Orthorhombic K2PbO3 from first principles

K2PbO3 was modelled from Cs2PbS3 (Cmcm; itself made from Cs2PbO3 by substitution) by replacing S by O, then replacing Cs by K.

Our DFT code relaxed the cell in PBEsol, with our DFT code's soft PAW datasets, plane waves to 420 eV, Gaussian smearing of 0.02 eV. That geometry also served for the hybrid HSE06 (VASP). A copy was also relaxed with the machine-learned potential MACE-MPA-0.

Computing times, on virtual CPUs of a shared Intel Xeon (Granite Rapids) server
Method | k-points | One run
PBEsol (our DFT code) | 4×4×4 | 68 s on 1 CPU
r2SCAN (our DFT code) | 4×4×4 | 42 s on 1 CPU
HSE06 (VASP) | 2×2×3 | not given
MACE-MPA-0 | n/a | under 1 s on 1 CPU
One run is the wall time to compute the 12-atom cell from scratch, at fixed geometry with those k-points, plus any analysis of its bands, orbitals and charges, which differs between methods.

A machine-learned potential finds that this structure, once disturbed, distorts and gains at least 20 meV per atom. Spin-orbit coupling is left out of the properties listed below, though the crystal holds Pb.

The crystal is orthorhombic (Cmcm). Its primitive cell in extended XYZ format, in Å:
12
Lattice="5.2365 -3.5654 0 5.2365 3.5654 0 0 0 6.0017" pbc="T T T"
O 5.236 -0.853 1.5
O 5.236 0.853 4.501
O 1.435 0 3.001
O 9.038 0 0
O 1.435 0 0
O 9.038 0 3.001
K 3.5 -1.033 4.501
K 6.973 -1.033 4.501
K 6.973 1.033 1.5
K 3.5 1.033 1.5
Pb 5.236 -2.87 1.5
Pb 5.236 2.87 4.501

K has 5 O at 2.56 to 2.96 Å; Pb has 5 O at 2.02 to 2.19 Å.

Property | Method and value
Band gap (eV) | PBEsol gives 1.16, HSE06 gives 2.62
Formation energy (eV/atom) | PBEsol gives −1.253, MACE-MPA-0 gives −1.366
Volume per atom (Å³) | PBEsol gives 18.68, MACE-MPA-0 gives 19.71
Harmonic-mean electron mass (m_e) | PBEsol gives 0.450
Highest TO phonon at Γ (cm⁻¹) | PBEsol gives 620, MACE-MPA-0 gives 572

In PBEsol the gap is direct; the valence edge is mainly O p.

A sample of this composition has been made, with a cell that fits Cmc21 (quoted by Zosiamliana et al., 2025).

At 0 K, PBEsol finds it unstable, with imaginary vibration at the zone centre (down to 103i cm⁻¹).